HfZrCu2SnSiP2 (P-4m2)

HfZrCu2SnSiP2 was derived from Hf2Cu2GeSiAs2 (P-4m2) by replacing Ge by Sn, then replacing As by P, then making a 2 + 2 superlattice of Hf and Zr (001) planes.

Method
We optimised the atoms and lattice with plane-wave r2SCAN in our DFT code, keeping the symmetry. For comparison we relaxed it with PBEsol (our DFT code) and the machine-learned potential PET-MAD-S 1.6.

Computing times, on virtual CPUs of a shared AMD EPYC server
Method | k-points | One run
r2SCAN (our DFT code) | 8×8×2 | 2.1 min on 1 CPU
r2SCAN (VASP) | 8×8×2 | not given
PBEsol (our DFT code) | 8×8×2 | 93 s on 1 CPU
MS1 (VASP) | 8×8×2 | not given
HSE06 (our DFT code) | 8×8×2 | 2 min on 8 CPUs
PET-MAD-S 1.6 | n/a | under 1 s on 1 CPU
One run is the wall time to compute the 16-atom cell from scratch, at fixed geometry with those k-points, plus any analysis of its bands, orbitals and charges, which differs between methods.

The formation energy's elemental references include orthorhombic P.

Structure
The crystal is tetragonal (P-4m2). Its primitive cell in extended XYZ format, in Å:
16
Lattice="3.693 0 0 0 3.693 0 0 0 18.9756" pbc="T T T"
Si 0 0 4.744
Si 0 0 14.232
Cu 0 0 18.942
Cu 0 0 9.521
Cu 1.846 1.846 18.94
Cu 1.846 1.846 9.523
Sn 1.846 1.846 4.744
Sn 1.846 1.846 14.232
P 1.846 0 7.955
P 1.846 0 17.37
P 0 1.846 1.532
P 0 1.846 11.093
Zr 1.846 0 2.449
Zr 0 1.846 7.039
Hf 1.846 0 11.97
Hf 0 1.846 16.493

Properties
Property | Method and value
Formation energy (eV/atom) | r2SCAN gives −0.601, PBEsol gives −0.637, PET-MAD-S 1.6 gives −0.616
Volume per atom (Å³) | r2SCAN gives 16.17, PBEsol gives 15.76, PET-MAD-S 1.6 gives 16.19
Bulk modulus (GPa) | PET-MAD-S 1.6 gives 128

It has no band gap in r2SCAN.

Stability
At 0 K, PET-MAD-S 1.6 finds no imaginary vibration in a supercell of 64 atoms.